Relaxed structures: Co2Cu

Films of Co2Cu were cut with (001) or (100) faces. Each has the bulk's composition, and bare surfaces. Indices refer to the conventional cell of the ordered crystal (C2/m). On the hexagonal axes of the simpler crystal in which Co and Cu aren't told apart, (001) is of the type {10-11} and (100) is of the type {10-12}. The in-plane lattice was held at the bulk's, and all atoms relaxed.

Co2Cu (C2/m), spin-polarized, relaxed in LDA (SIESTA):
{"group": "C2/m", "cell": {"a": 9.076, "b": 2.47, "c": 5.717, "beta": 105.42}, "sites": [["Co", "4i", 0.1469, 0.5, 0.0355], ["Co", "4i", 0.199, 0.5, 0.6375], ["Cu", "4i", 0.0232, 0, 0.3006]]}

The (001) surface of Co2Cu (C2/m), 11.3 Å film, spin-polarized, relaxed in PBE (VASP):
12
Lattice="4.8575 0.0001 0 -0.673 2.4667 0 0 0 22.737" pbc="T T F"
Co 0.472 1.454 6.615
Cu 2.905 2.118 6.767
Co 1.778 0.485 8.347
Co 4.287 1.17 8.716
Cu 2.447 1.993 10.247
Co 0.669 0.183 10.584
Co 3.866 1.055 12.153
Cu 1.415 1.711 12.49
Co 0.249 0.068 14.021
Co 2.758 0.752 14.39
Cu 0.957 1.586 15.97
Co 3.39 2.25 16.122

The (001) surface of Co2Cu (C2/m), 11.3 Å film, spin-polarized, relaxed in LDA (SIESTA):
12
Lattice="4.7022 0.0026 0 -0.6502 2.3833 0 0 0 22.737" pbc="T T F"
Co 0.471 1.409 6.722
Cu 2.82 2.05 6.875
Co 1.733 0.473 8.424
Co 4.144 1.131 8.772
Cu 2.374 1.928 10.282
Co 0.647 0.176 10.596
Co 3.745 1.022 12.141
Cu 1.367 1.653 12.455
Co 0.247 0.068 13.965
Co 2.658 0.725 14.313
Cu 0.921 1.532 15.862
Co 3.27 2.172 16.015

The (100) surface of Co2Cu (C2/m), 9.0 Å film, spin-polarized, relaxed in PBE (VASP):
12
Lattice="2.5569 0 0 0 5.8423 0 0 0 21.6185" pbc="T T F"
Cu 0 1.69 6.557
Co 1.278 5.651 7.676
Co 1.278 3.249 8.048
Co 0 1.389 9.007
Co 0 4.742 9.478
Cu 1.278 2.903 10.605
Cu 1.278 0.444 11.014
Co 0 4.447 12.14
Co 0 1.957 12.612
Co 1.278 0.097 13.571
Co 1.278 3.538 13.942
Cu 0 1.657 15.062

The (100) surface of Co2Cu (C2/m), 9.0 Å film, spin-polarized, relaxed in LDA (SIESTA):
12
Lattice="2.4704 0 0 0 5.7166 0 0 0 21.6185" pbc="T T F"
Cu 0 1.65 6.704
Co 1.235 5.506 7.76
Co 1.235 3.175 8.15
Co 0 1.34 9.05
Co 0 4.638 9.539
Cu 1.235 2.826 10.611
Cu 1.235 0.448 11.008
Co 0 4.353 12.08
Co 0 1.934 12.568
Co 1.235 0.099 13.468
Co 1.235 3.485 13.859
Cu 0 1.624 14.915
